Relaxed structures: Hg3S2Se

Biaxial strain was applied to Hg3S2Se in the (0001) plane. Positive strain is tensile. The atoms and the rest of the lattice relaxed, so that the only stress is the imposed one.

Hg3S2Se (P63mc), relaxed in MS0 (VASP):
{"group": "P6_3mc", "cell": {"a": 4.243, "c": 20.872}, "sites": [["Hg", "2b", "1/3", "2/3", 0.0002], ["Hg", "2b", "1/3", "2/3", 0.3379], ["Hg", "2b", "1/3", "2/3", 0.6633], ["S", "2b", "1/3", "2/3", 0.1238], ["S", "2b", "1/3", "2/3", 0.4609], ["Se", "2b", "1/3", "2/3", 0.7911]]}

Hg3S2Se (P63mc), relaxed in HSE06 (VASP) (doubtful: the k-mesh, or the interpolation on it, may be too coarse):
{"group": "P6_3mc", "cell": {"a": 4.254, "c": 20.824}, "sites": [["Hg", "2b", "1/3", "2/3", 0.3378], ["Hg", "2b", "1/3", "2/3", 0.6626], ["Hg", "2b", "1/3", "2/3", 0.9999], ["S", "2b", "1/3", "2/3", 0.1239], ["S", "2b", "1/3", "2/3", 0.4615], ["Se", "2b", "1/3", "2/3", 0.7913]]}

Hg3S2Se (P63mc), relaxed in LDA (SIESTA):
{"group": "P6_3mc", "cell": {"a": 4.199, "c": 20.437}, "sites": [["Hg", "2b", "1/3", "2/3", 0.3391], ["Hg", "2b", "1/3", "2/3", 0.6606], ["Hg", "2b", "1/3", "2/3", 0.9997], ["S", "2b", "1/3", "2/3", 0.1243], ["S", "2b", "1/3", "2/3", 0.4626], ["Se", "2b", "1/3", "2/3", 0.7908]]}

Hg3S2Se (P63mc), +1% biaxial strain in the (0001) plane, relaxed in r2SCAN (VASP):
{"group": "P6_3mc", "cell": {"a": 4.299, "c": 20.719}, "sites": [["Hg", "2b", "1/3", "2/3", 0.3378], ["Hg", "2b", "1/3", "2/3", 0.6613], ["Hg", "2b", "1/3", "2/3", 0.9993], ["S", "2b", "1/3", "2/3", 0.1246], ["S", "2b", "1/3", "2/3", 0.4623], ["Se", "2b", "1/3", "2/3", 0.7917]]}

Hg3S2Se (P63mc), +1% biaxial strain in the (0001) plane, relaxed in PBEsol (VASP):
{"group": "P6_3mc", "cell": {"a": 4.264, "c": 20.547}, "sites": [["Hg", "2b", "1/3", "2/3", 0.3379], ["Hg", "2b", "1/3", "2/3", 0.6613], ["Hg", "2b", "1/3", "2/3", 0.9993], ["S", "2b", "1/3", "2/3", 0.1245], ["S", "2b", "1/3", "2/3", 0.4624], ["Se", "2b", "1/3", "2/3", 0.7916]]}

Hg3S2Se (P63mc), +1% biaxial strain in the (0001) plane, relaxed in MS0 (VASP):
{"group": "P6_3mc", "cell": {"a": 4.285, "c": 20.699}, "sites": [["Hg", "2b", "1/3", "2/3", 0.3369], ["Hg", "2b", "1/3", "2/3", 0.6625], ["Hg", "2b", "1/3", "2/3", 0.9994], ["S", "2b", "1/3", "2/3", 0.1246], ["S", "2b", "1/3", "2/3", 0.4617], ["Se", "2b", "1/3", "2/3", 0.792]]}

Hg3S2Se (P63mc), +1% biaxial strain in the (0001) plane, relaxed in HSE06 (VASP) (doubtful: the k-mesh, or the interpolation on it, may be too coarse):
{"group": "P6_3mc", "cell": {"a": 4.296, "c": 20.654}, "sites": [["Hg", "2b", "1/3", "2/3", 0.3371], ["Hg", "2b", "1/3", "2/3", 0.6619], ["Hg", "2b", "1/3", "2/3", 0.9993], ["S", "2b", "1/3", "2/3", 0.1246], ["S", "2b", "1/3", "2/3", 0.4622], ["Se", "2b", "1/3", "2/3", 0.792]]}

Hg3S2Se (P63mc), +1% biaxial strain in the (0001) plane, relaxed in LDA (SIESTA):
{"group": "P6_3mc", "cell": {"a": 4.242, "c": 20.195}, "sites": [["Hg", "2b", "1/3", "2/3", 0.3381], ["Hg", "2b", "1/3", "2/3", 0.6595], ["Hg", "2b", "1/3", "2/3", 0.9987], ["S", "2b", "1/3", "2/3", 0.1253], ["S", "2b", "1/3", "2/3", 0.4636], ["Se", "2b", "1/3", "2/3", 0.7918]]}

Hg3S2Se (P63mc), +2% biaxial strain in the (0001) plane, relaxed in r2SCAN (VASP):
{"group": "P6_3mc", "cell": {"a": 4.342, "c": 20.536}, "sites": [["Hg", "2b", "1/3", "2/3", 0.3369], ["Hg", "2b", "1/3", "2/3", 0.6606], ["Hg", "2b", "1/3", "2/3", 0.9986], ["S", "2b", "1/3", "2/3", 0.1253], ["S", "2b", "1/3", "2/3", 0.4631], ["Se", "2b", "1/3", "2/3", 0.7925]]}

Hg3S2Se (P63mc), +2% biaxial strain in the (0001) plane, relaxed in PBEsol (VASP):
{"group": "P6_3mc", "cell": {"a": 4.306, "c": 20.366}, "sites": [["Hg", "2b", "1/3", "2/3", 0.3371], ["Hg", "2b", "1/3", "2/3", 0.6605], ["Hg", "2b", "1/3", "2/3", 0.9986], ["S", "2b", "1/3", "2/3", 0.1253], ["S", "2b", "1/3", "2/3", 0.4631], ["Se", "2b", "1/3", "2/3", 0.7924]]}

Hg3S2Se (P63mc), +2% biaxial strain in the (0001) plane, relaxed in MS0 (VASP):
{"group": "P6_3mc", "cell": {"a": 4.327, "c": 20.533}, "sites": [["Hg", "2b", "1/3", "2/3", 0.3361], ["Hg", "2b", "1/3", "2/3", 0.6618], ["Hg", "2b", "1/3", "2/3", 0.9987], ["S", "2b", "1/3", "2/3", 0.1253], ["S", "2b", "1/3", "2/3", 0.4624], ["Se", "2b", "1/3", "2/3", 0.7927]]}

Hg3S2Se (P63mc), +2% biaxial strain in the (0001) plane, relaxed in HSE06 (VASP) (doubtful: the k-mesh, or the interpolation on it, may be too coarse):
{"group": "P6_3mc", "cell": {"a": 4.339, "c": 20.485}, "sites": [["Hg", "2b", "1/3", "2/3", 0.3364], ["Hg", "2b", "1/3", "2/3", 0.6614], ["Hg", "2b", "1/3", "2/3", 0.9987], ["S", "2b", "1/3", "2/3", 0.1251], ["S", "2b", "1/3", "2/3", 0.4627], ["Se", "2b", "1/3", "2/3", 0.7926]]}

Hg3S2Se (P63mc), +2% biaxial strain in the (0001) plane, relaxed in LDA (SIESTA):
{"group": "P6_3mc", "cell": {"a": 4.284, "c": 19.953}, "sites": [["Hg", "2b", "1/3", "2/3", 0.337], ["Hg", "2b", "1/3", "2/3", 0.6585], ["Hg", "2b", "1/3", "2/3", 0.9978], ["S", "2b", "1/3", "2/3", 0.1263], ["S", "2b", "1/3", "2/3", 0.4646], ["Se", "2b", "1/3", "2/3", 0.7928]]}

Hg3S2Se (P63mc), +3% biaxial strain in the (0001) plane, relaxed in r2SCAN (VASP):
{"group": "P6_3mc", "cell": {"a": 4.385, "c": 20.359}, "sites": [["Hg", "2b", "1/3", "2/3", 0.3361], ["Hg", "2b", "1/3", "2/3", 0.6599], ["Hg", "2b", "1/3", "2/3", 0.998], ["S", "2b", "1/3", "2/3", 0.126], ["S", "2b", "1/3", "2/3", 0.4637], ["Se", "2b", "1/3", "2/3", 0.7932]]}

Hg3S2Se (P63mc), +3% biaxial strain in the (0001) plane, relaxed in PBEsol (VASP):
{"group": "P6_3mc", "cell": {"a": 4.349, "c": 20.189}, "sites": [["Hg", "2b", "1/3", "2/3", 0.3363], ["Hg", "2b", "1/3", "2/3", 0.6599], ["Hg", "2b", "1/3", "2/3", 0.998], ["S", "2b", "1/3", "2/3", 0.1259], ["S", "2b", "1/3", "2/3", 0.4638], ["Se", "2b", "1/3", "2/3", 0.7932]]}

Hg3S2Se (P63mc), +3% biaxial strain in the (0001) plane, relaxed in MS0 (VASP):
{"group": "P6_3mc", "cell": {"a": 4.37, "c": 20.379}, "sites": [["Hg", "2b", "1/3", "2/3", 0.3354], ["Hg", "2b", "1/3", "2/3", 0.6612], ["Hg", "2b", "1/3", "2/3", 0.9982], ["S", "2b", "1/3", "2/3", 0.1259], ["S", "2b", "1/3", "2/3", 0.463], ["Se", "2b", "1/3", "2/3", 0.7934]]}

Hg3S2Se (P63mc), +3% biaxial strain in the (0001) plane, relaxed in HSE06 (VASP) (doubtful: the k-mesh, or the interpolation on it, may be too coarse):
{"group": "P6_3mc", "cell": {"a": 4.381, "c": 20.322}, "sites": [["Hg", "2b", "1/3", "2/3", 0.3358], ["Hg", "2b", "1/3", "2/3", 0.6609], ["Hg", "2b", "1/3", "2/3", 0.9983], ["S", "2b", "1/3", "2/3", 0.1256], ["S", "2b", "1/3", "2/3", 0.4631], ["Se", "2b", "1/3", "2/3", 0.7932]]}

Hg3S2Se (P63mc), +3% biaxial strain in the (0001) plane, relaxed in LDA (SIESTA):
{"group": "P6_3mc", "cell": {"a": 4.326, "c": 19.716}, "sites": [["Hg", "2b", "1/3", "2/3", 0.336], ["Hg", "2b", "1/3", "2/3", 0.6575], ["Hg", "2b", "1/3", "2/3", 0.9969], ["S", "2b", "1/3", "2/3", 0.1272], ["S", "2b", "1/3", "2/3", 0.4656], ["Se", "2b", "1/3", "2/3", 0.7938]]}

Hg3S2Se (P63mc), +3% biaxial strain in the (0001) plane, other dimensions held, relaxed in r2SCAN (VASP):
{"group": "P6_3mc", "cell": {"a": 4.385, "c": 20.906}, "sites": [["Hg", "2b", "1/3", "2/3", 0.3372], ["Hg", "2b", "1/3", "2/3", 0.6613], ["Hg", "2b", "1/3", "2/3", 0.9992], ["S", "2b", "1/3", "2/3", 0.1248], ["S", "2b", "1/3", "2/3", 0.4623], ["Se", "2b", "1/3", "2/3", 0.7923]]}

Hg3S2Se (P63mc), +3% biaxial strain in the (0001) plane, other dimensions held, relaxed in PBEsol (VASP):
{"group": "P6_3mc", "cell": {"a": 4.349, "c": 20.734}, "sites": [["Hg", "2b", "1/3", "2/3", 0.3373], ["Hg", "2b", "1/3", "2/3", 0.6612], ["Hg", "2b", "1/3", "2/3", 0.9991], ["S", "2b", "1/3", "2/3", 0.1247], ["S", "2b", "1/3", "2/3", 0.4624], ["Se", "2b", "1/3", "2/3", 0.7922]]}

Hg3S2Se (P63mc), +3% biaxial strain in the (0001) plane, other dimensions held, relaxed in MS0 (VASP):
{"group": "P6_3mc", "cell": {"a": 4.37, "c": 20.873}, "sites": [["Hg", "2b", "1/3", "2/3", 0.3363], ["Hg", "2b", "1/3", "2/3", 0.6624], ["Hg", "2b", "1/3", "2/3", 0.9992], ["S", "2b", "1/3", "2/3", 0.1248], ["S", "2b", "1/3", "2/3", 0.4618], ["Se", "2b", "1/3", "2/3", 0.7926]]}

Hg3S2Se (P63mc), +3% biaxial strain in the (0001) plane, other dimensions held, relaxed in HSE06 (VASP) (doubtful: the k-mesh, or the interpolation on it, may be too coarse):
{"group": "P6_3mc", "cell": {"a": 4.381, "c": 20.826}, "sites": [["Hg", "2b", "1/3", "2/3", 0.3366], ["Hg", "2b", "1/3", "2/3", 0.662], ["Hg", "2b", "1/3", "2/3", 0.9993], ["S", "2b", "1/3", "2/3", 0.1246], ["S", "2b", "1/3", "2/3", 0.462], ["Se", "2b", "1/3", "2/3", 0.7924]]}

Hg3S2Se (P63mc), +3% biaxial strain in the (0001) plane, other dimensions held, relaxed in LDA (SIESTA):
{"group": "P6_3mc", "cell": {"a": 4.326, "c": 20.438}, "sites": [["Hg", "2b", "1/3", "2/3", 0.3375], ["Hg", "2b", "1/3", "2/3", 0.6597], ["Hg", "2b", "1/3", "2/3", 0.9986], ["S", "2b", "1/3", "2/3", 0.1254], ["S", "2b", "1/3", "2/3", 0.4635], ["Se", "2b", "1/3", "2/3", 0.7924]]}
